Relaxed structures: GaAlAsSb

One point defect at a time was put into GaAlAsSb: Ga-on-Al antisite; As-on-Sb antisite. The perfect cell has 36 atoms. Its lattice was held, and the atoms relaxed.

A neutral Ga-on-Al antisite in GaAlAsSb (P3m1), 36-atom cell, relaxed in PBEsol (GPAW):
{"group": "R3m", "cell": {"a": 12.479, "c": 20.603}, "sites": [["Al", "3a", 0, 0, 0.2171], ["Al", "3a", 0, 0, 0.5504], ["Al", "18c", 0, 0.3332, 0.8838], ["As", "9b", 0.2221, 0.111, 0.8479], ["As", "9b", 0.2222, 0.1111, 0.5145], ["As", "9b", 0.2222, 0.1111, 0.1812], ["Ga", "3a", 0, 0, 0.8856], ["Ga", "9b", 0.2219, 0.4437, 0.7275], ["Ga", "9b", 0.2219, 0.1109, 0.7277], ["Ga", "9b", 0.2222, 0.1111, 0.3943], ["Sb", "3a", 0, 0, 0.0143], ["Sb", "3a", 0, 0, 0.3467], ["Sb", "3a", 0, 0, 0.68], ["Sb", "18c", 0.0001, 0.3336, 0.0134]]}

A neutral As-on-Sb antisite in GaAlAsSb (P3m1), 36-atom cell, relaxed in PBEsol (GPAW):
{"group": "R3m", "cell": {"a": 12.479, "c": 20.603}, "sites": [["Al", "3a", 0, 0, 0.217], ["Al", "3a", 0, 0, 0.5507], ["Al", "3a", 0, 0, 0.8909], ["Al", "18c", 0.0001, 0.3322, 0.2169], ["As", "3a", 0, 0, 0.0136], ["As", "9b", 0.2206, 0.1103, 0.1789], ["As", "9b", 0.2208, 0.1104, 0.85], ["As", "9b", 0.222, 0.111, 0.5146], ["Ga", "9b", 0.2127, 0.1063, 0.0577], ["Ga", "9b", 0.2211, 0.1106, 0.7292], ["Ga", "9b", 0.2219, 0.1109, 0.3943], ["Sb", "3a", 0, 0, 0.3466], ["Sb", "3a", 0, 0, 0.6804], ["Sb", "18c", 0.0001, 0.3326, 0.0136]]}
